Li8Cu (C2/m)

Li8Cu was modelled from Ag8Cu (C2/m) by replacing Ag by Li.

Method
The geometry is from PBEsol (VASP, 520 eV cutoff) under symmetry constraints. Values from the machine-learned potential PET-OMat-S follow a separate relaxation.

Computing times, on virtual CPUs of a shared AMD EPYC server
Method | k-points | One run
PBEsol (VASP) | 11×11×3 | not given
r2SCAN (GPAW) | 11×11×3 | 5 min on 8 CPUs
MS-B86bl (VASP) | 11×11×3 | not given
PET-OMat-S | n/a | under 1 s on 1 CPU
One run is the wall time to compute the 9-atom cell from scratch, at fixed geometry with those k-points, plus any analysis of its bands, orbitals and charges, which differs between methods.

The density of states is a broadened average over interpolated bands, and can be 20% or more from the value at the Fermi level itself.

Structure
data_Li8Cu
_symmetry_space_group_name_H-M 'C2/m'
_symmetry_Int_Tables_number 12
_cell_length_a 9.99
_cell_length_b 2.838
_cell_length_c 12.203
_cell_angle_alpha 90
_cell_angle_beta 113.35
_cell_angle_gamma 90
loop_
_atom_site_label
_atom_site_fract_x
_atom_site_fract_y
_atom_site_fract_z
Cu1 0 0 0
Li1 0.101 0 0.4332
Li2 0.7379 0 0.0943
Li3 0.314 0 0.3266
Li4 0.5189 0 0.1878

Stability
At 0 K, PET-OMat-S finds it unstable, with imaginary vibration in a supercell of 36 atoms (down to 58i cm⁻¹).

Properties
Property | PBEsol | PET-OMat-S
Formation energy (eV/atom) | 0.019 | −0.001
Volume per atom (Å³) | 17.65 | 17.92
Bulk modulus (GPa) | n/a | 16
Density of states at E_F (states/eV per atom) | 0.43 | n/a

It has no band gap in PBEsol.